Relaxed structures: Pd2AgZn

One point defect at a time was put into Pd2AgZn: Ag-on-Pd antisite; Ag vacancy. The perfect cell has 32 atoms. Its lattice was held, and the atoms relaxed.

Pd2AgZn (P4/mmm), relaxed in r2SCAN+D3(BJ):
{"group": "P4/mmm", "cell": {"a": 2.929, "c": 6.84}, "sites": [["Ag", "1c", 0.5, 0.5, 0], ["Pd", "2g", 0, 0, 0.2769], ["Zn", "1d", 0.5, 0.5, 0.5]]}

A neutral Ag-on-Pd antisite in Pd2AgZn (P4/mmm), 32-atom cell, relaxed in r2SCAN:
{"group": "I4mm", "cell": {"a": 8.341, "c": 13.781}, "sites": [["Ag", "2a", 0, 0, 0.1331], ["Ag", "8d", 0, 0.2486, 0.5002], ["Ag", "8d", 0, 0.2526, 0.9988], ["Pd", "2a", 0, 0, 0.359], ["Pd", "2a", 0, 0, 0.6394], ["Pd", "2a", 0, 0, 0.8617], ["Pd", "4b", 0, 0.5, 0.1384], ["Pd", "4b", 0, 0.5, 0.3622], ["Pd", "8c", 0.249, 0.249, 0.1391], ["Pd", "8c", 0.2499, 0.2499, 0.3613], ["Zn", "8d", 0, 0.25, 0.7502], ["Zn", "8d", 0, 0.2539, 0.2517]]}

A neutral Ag-on-Pd antisite in Pd2AgZn (P4/mmm), 32-atom cell, relaxed in PBEsol:
{"group": "I4mm", "cell": {"a": 8.27, "c": 13.681}, "sites": [["Ag", "2a", 0, 0, 0.133], ["Ag", "8d", 0, 0.2488, 0.5001], ["Ag", "8d", 0, 0.2522, 0.9989], ["Pd", "2a", 0, 0, 0.3605], ["Pd", "2a", 0, 0, 0.6382], ["Pd", "2a", 0, 0, 0.8627], ["Pd", "4b", 0, 0.5, 0.1374], ["Pd", "4b", 0, 0.5, 0.3631], ["Pd", "8c", 0.2493, 0.2493, 0.138], ["Pd", "8c", 0.2499, 0.2499, 0.3623], ["Zn", "8d", 0, 0.25, 0.7502], ["Zn", "8d", 0, 0.2534, 0.2515]]}

A neutral Ag-on-Pd antisite in Pd2AgZn (P4/mmm), 32-atom cell, relaxed in r2SCAN+D3(BJ):
{"group": "I4mm", "cell": {"a": 8.286, "c": 13.68}, "sites": [["Ag", "2a", 0, 0, 0.1333], ["Ag", "8d", 0, 0.2486, 0.5002], ["Ag", "8d", 0, 0.2523, 0.9989], ["Pd", "2a", 0, 0, 0.3595], ["Pd", "2a", 0, 0, 0.639], ["Pd", "2a", 0, 0, 0.862], ["Pd", "4b", 0, 0.5, 0.1381], ["Pd", "4b", 0, 0.5, 0.3625], ["Pd", "8c", 0.249, 0.249, 0.1387], ["Pd", "8c", 0.2499, 0.2499, 0.3617], ["Zn", "8d", 0, 0.25, 0.7502], ["Zn", "8d", 0, 0.2537, 0.2516]]}

A neutral Ag vacancy in Pd2AgZn (P4/mmm), 32-atom cell, relaxed in r2SCAN:
{"group": "I4/mmm", "cell": {"a": 8.341, "c": 13.781}, "sites": [["Ag", "2b", 0, 0, 0.5], ["Ag", "4c", 0, 0.5, 0], ["Ag", "8h", 0.2464, 0.2464, 0], ["Pd", "16n", 0, 0.2477, 0.1384], ["Pd", "16n", 0, 0.2505, 0.3621], ["Zn", "4d", 0, 0.5, 0.25], ["Zn", "4e", 0, 0, 0.2508], ["Zn", "8f", 0.25, 0.25, 0.25]]}

A neutral Ag vacancy in Pd2AgZn (P4/mmm), 32-atom cell, relaxed in PBEsol:
{"group": "I4/mmm", "cell": {"a": 8.27, "c": 13.681}, "sites": [["Ag", "2b", 0, 0, 0.5], ["Ag", "4c", 0, 0.5, 0], ["Ag", "8h", 0.2472, 0.2472, 0], ["Pd", "16n", 0, 0.2475, 0.137], ["Pd", "16n", 0, 0.2505, 0.363], ["Zn", "4d", 0, 0.5, 0.25], ["Zn", "4e", 0, 0, 0.2507], ["Zn", "8f", 0.25, 0.25, 0.25]]}

A neutral Ag vacancy in Pd2AgZn (P4/mmm), 32-atom cell, relaxed in r2SCAN+D3(BJ):
{"group": "I4/mmm", "cell": {"a": 8.286, "c": 13.68}, "sites": [["Ag", "2b", 0, 0, 0.5], ["Ag", "4c", 0, 0.5, 0], ["Ag", "8h", 0.2465, 0.2465, 0], ["Pd", "16n", 0, 0.247, 0.1376], ["Pd", "16n", 0, 0.2506, 0.3624], ["Zn", "4d", 0, 0.5, 0.25], ["Zn", "4e", 0, 0, 0.251], ["Zn", "8f", 0.25, 0.25, 0.25]]}
